Relaxed structures: Cd2Zn4S3Se3

In Cd2Zn4S3Se3, one Se atom in 6 (site 2 of 3) was replaced by Cl, Sb or I. All runs used one cell of 24 atoms, in which the atoms and the lattice relaxed.

Cl substituting for Se (site 2 of 3) in Cd2Zn4S3Se3 (Pm), 1 in 6, relaxed in r2SCAN:
24
Lattice="0 7.8237 0 7.0391 -3.9119 0.0695 -0.0875 -3.9119 -10.0084" pbc="T T T"
Se 2.275 -3.912 -8.319
Se 2.294 0 -8.264
S 5.792 -5.865 -8.123
S 5.792 -1.958 -8.123
Zn 6.935 -3.912 -7.434
Zn 3.532 -1.97 -7.443
Zn 6.928 0 -7.442
Zn 3.532 1.97 -7.443
S 3.561 -2.023 -5.091
S 3.561 2.023 -5.091
Se 6.922 -3.912 -4.988
Se 6.89 0 -4.985
Zn 4.529 0 -4.528
Zn 4.646 -3.912 -4.141
Cd 1.256 -1.953 -4.035
Cd 1.256 1.953 -4.035
Cl 4.156 0 -2.149
Se 4.741 3.912 -1.669
S 1.305 2.02 -1.508
S 1.305 5.803 -1.508
Cd 5.903 -1.647 -0.667
Zn 2.085 0 -0.735
Cd 5.903 1.647 -0.667
Zn 2.487 3.912 -0.731

Cl substituting for Se (site 2 of 3) in Cd2Zn4S3Se3 (Pm), 1 in 6, relaxed in PBEsol:
24
Lattice="0 7.8766 0 6.9809 -3.9383 0.033 -0.0359 -3.9383 -9.9186" pbc="T T T"
Se 2.297 -3.938 -8.217
Se 2.304 0 -8.203
S 5.771 -5.901 -8.106
S 5.771 -1.975 -8.106
Zn 6.903 -3.938 -7.441
Zn 3.528 -1.973 -7.387
Zn 6.893 0 -7.424
Zn 3.528 1.973 -7.387
Se 6.872 -3.938 -5.004
S 3.554 -1.998 -5.042
Se 6.867 0 -4.979
S 3.554 1.998 -5.042
Zn 4.537 0 -4.418
Zn 4.591 -3.938 -4.213
Cd 1.247 -1.959 -4.03
Cd 1.247 1.959 -4.03
Cl 4.368 0 -1.951
Se 4.581 3.938 -1.755
S 1.307 1.994 -1.512
S 1.307 5.882 -1.512
Cd 5.882 -1.908 -0.71
Zn 2.178 0 -0.728
Cd 5.882 1.908 -0.71
Zn 2.365 3.938 -0.733

Cl substituting for Se (site 2 of 3) in Cd2Zn4S3Se3 (Pm), 1 in 6, relaxed in r2SCAN+D3(BJ):
24
Lattice="0 7.7724 0 7.0032 -3.8862 0.0764 -0.0974 -3.8862 -9.9614" pbc="T T T"
Se 2.259 -3.886 -8.28
Se 2.275 0 -8.221
S 5.757 -5.829 -8.081
S 5.757 -1.943 -8.081
Zn 6.894 -3.886 -7.394
Zn 3.509 -1.958 -7.405
Zn 6.892 0 -7.401
Zn 3.509 1.958 -7.405
S 3.537 -2.017 -5.065
S 3.537 2.017 -5.065
Se 6.884 -3.886 -4.959
Se 6.852 0 -4.955
Zn 4.499 0 -4.517
Zn 4.621 -3.886 -4.107
Cd 1.247 -1.939 -4.007
Cd 1.247 1.939 -4.007
Cl 4.108 0 -2.15
Se 4.732 3.886 -1.649
S 1.291 2.014 -1.495
S 1.291 5.758 -1.495
Cd 5.864 -1.606 -0.657
Zn 2.062 0 -0.728
Cd 5.864 1.606 -0.657
Zn 2.486 3.886 -0.723

Sb substituting for Se (site 2 of 3) in Cd2Zn4S3Se3 (Pm), 1 in 6, spin-polarized, relaxed in r2SCAN:
24
Lattice="0 7.8785 0 7.0558 -3.9393 0.0377 -0.0419 -3.9393 -10.0755" pbc="T T T"
Se 2.281 -3.939 -8.35
Se 2.317 0 -8.372
S 5.84 -5.918 -8.201
S 5.84 -1.961 -8.201
Zn 6.989 -3.939 -7.521
Zn 3.548 -1.983 -7.529
Zn 6.989 0 -7.504
Zn 3.548 1.983 -7.529
S 3.583 -1.998 -5.186
S 3.583 1.998 -5.186
Se 6.95 -3.939 -5.07
Se 6.964 0 -5.089
Zn 4.612 0 -4.464
Zn 4.628 -3.939 -4.343
Cd 1.28 -1.97 -4.084
Cd 1.28 1.97 -4.084
Sb 4.499 0 -1.91
Se 4.579 3.939 -1.822
S 1.272 1.983 -1.533
S 1.272 5.895 -1.533
Zn 2.34 3.939 -0.773
Cd 5.942 -1.948 -0.653
Zn 2.242 0 -0.713
Cd 5.942 1.948 -0.653

Sb substituting for Se (site 2 of 3) in Cd2Zn4S3Se3 (Pm), 1 in 6, spin-polarized, relaxed in PBEsol:
24
Lattice="0 7.8186 0 7.006 -3.9093 0.0411 -0.0468 -3.9093 -10.0022" pbc="T T T"
Se 2.258 -3.909 -8.285
Se 2.295 0 -8.314
S 5.794 -5.873 -8.141
S 5.794 -1.946 -8.141
Zn 6.935 -3.909 -7.469
Zn 3.52 -1.967 -7.474
Zn 3.52 1.967 -7.474
Zn 6.932 0 -7.445
S 3.552 -1.984 -5.144
S 3.552 1.984 -5.144
Se 6.897 -3.909 -5.031
Se 6.911 0 -5.04
Zn 4.569 0 -4.43
Zn 4.589 -3.909 -4.298
Cd 1.268 -1.952 -4.055
Cd 1.268 1.952 -4.055
Sb 4.47 0 -1.89
Se 4.556 3.909 -1.801
S 1.265 1.965 -1.528
S 1.265 5.854 -1.528
Zn 2.328 3.909 -0.774
Zn 2.217 0 -0.702
Cd 5.907 -1.928 -0.643
Cd 5.907 1.928 -0.643

Sb substituting for Se (site 2 of 3) in Cd2Zn4S3Se3 (Pm), 1 in 6, spin-polarized, relaxed in r2SCAN+D3(BJ):
24
Lattice="0 7.8283 0 7.0198 -3.9142 0.0394 -0.0443 -3.9142 -10.0282" pbc="T T T"
Se 2.265 -3.914 -8.31
Se 2.303 0 -8.333
S 5.806 -5.879 -8.161
S 5.806 -1.949 -8.161
Zn 6.953 -3.914 -7.486
Zn 3.527 -1.971 -7.495
Zn 6.95 0 -7.467
Zn 3.527 1.971 -7.495
S 3.562 -1.987 -5.164
S 3.562 1.987 -5.164
Se 6.928 0 -5.062
Se 6.915 -3.914 -5.046
Zn 4.586 0 -4.445
Zn 4.604 -3.914 -4.321
Cd 1.275 -1.957 -4.059
Cd 1.275 1.957 -4.059
Sb 4.475 0 -1.903
Se 4.557 3.914 -1.816
S 1.265 1.971 -1.524
S 1.265 5.858 -1.524
Zn 2.331 3.914 -0.768
Zn 2.23 0 -0.706
Cd 5.911 -1.935 -0.645
Cd 5.911 1.935 -0.645

I substituting for Se (site 2 of 3) in Cd2Zn4S3Se3 (Pm), 1 in 6, relaxed in r2SCAN:
24
Lattice="0 7.9936 0 7.0609 -3.9968 -0.0069 0.0211 -3.9968 -10.101" pbc="T T T"
Se 2.345 -3.997 -8.358
Se 2.338 0 -8.417
S 5.863 -5.984 -8.231
S 5.863 -2.009 -8.231
Zn 7.01 -3.997 -7.587
Zn 3.581 -1.983 -7.572
Zn 6.997 0 -7.592
Zn 3.581 1.983 -7.572
S 3.616 -1.984 -5.213
S 3.616 1.984 -5.213
Se 6.965 -3.997 -5.131
Se 7.024 0 -5.139
Zn 4.676 0 -4.626
Zn 4.626 -3.997 -4.441
Cd 1.302 -1.974 -4.122
Cd 1.302 1.974 -4.122
Se 4.42 3.997 -1.991
I 4.717 0 -1.782
S 1.326 1.999 -1.577
S 1.326 5.995 -1.577
Zn 2.296 3.997 -0.789
Zn 2.127 0 -0.69
Cd 6.084 -2.46 -0.617
Cd 6.084 2.46 -0.617

I substituting for Se (site 2 of 3) in Cd2Zn4S3Se3 (Pm), 1 in 6, relaxed in PBEsol:
24
Lattice="0 7.9609 0 7.0254 -3.9805 0.0001 0.011 -3.9805 -9.9963" pbc="T T T"
Se 2.332 -3.98 -8.257
Se 2.324 0 -8.302
S 5.832 -5.965 -8.159
S 5.832 -1.996 -8.159
Zn 6.969 -3.98 -7.522
Zn 3.565 -1.978 -7.487
Zn 6.961 0 -7.522
Zn 3.565 1.978 -7.487
Se 6.926 -3.98 -5.076
S 3.593 -1.992 -5.137
Se 6.979 0 -5.08
S 3.593 1.992 -5.137
Zn 4.634 0 -4.598
Zn 4.609 -3.98 -4.362
Cd 1.285 -1.966 -4.09
Cd 1.285 1.966 -4.09
Se 4.449 3.98 -1.901
I 4.642 0 -1.787
S 1.317 1.999 -1.556
S 1.317 5.962 -1.556
Zn 2.295 3.98 -0.754
Zn 2.095 0 -0.673
Cd 6.038 -2.346 -0.633
Cd 6.038 2.346 -0.633

I substituting for Se (site 2 of 3) in Cd2Zn4S3Se3 (Pm), 1 in 6, relaxed in r2SCAN+D3(BJ):
24
Lattice="0 7.9472 0 7.0186 -3.9736 -0.0101 0.0256 -3.9736 -10.0468" pbc="T T T"
Se 2.324 0 -8.374
Se 2.331 -3.974 -8.313
S 5.826 -5.944 -8.188
S 5.826 -2.003 -8.188
Zn 6.953 0 -7.563
Zn 6.971 -3.974 -7.549
Zn 3.56 -1.972 -7.534
Zn 3.56 1.972 -7.534
S 3.597 -1.97 -5.187
S 3.597 1.97 -5.187
Se 6.928 -3.974 -5.106
Se 6.987 0 -5.118
Zn 4.653 0 -4.583
Zn 4.598 -3.974 -4.429
Cd 1.301 -1.965 -4.097
Cd 1.301 1.965 -4.097
Se 4.379 3.974 -1.998
I 4.703 0 -1.767
S 1.319 1.988 -1.57
S 1.319 5.959 -1.57
Zn 2.279 3.974 -0.785
Zn 2.126 0 -0.691
Cd 6.051 -2.467 -0.612
Cd 6.051 2.467 -0.612
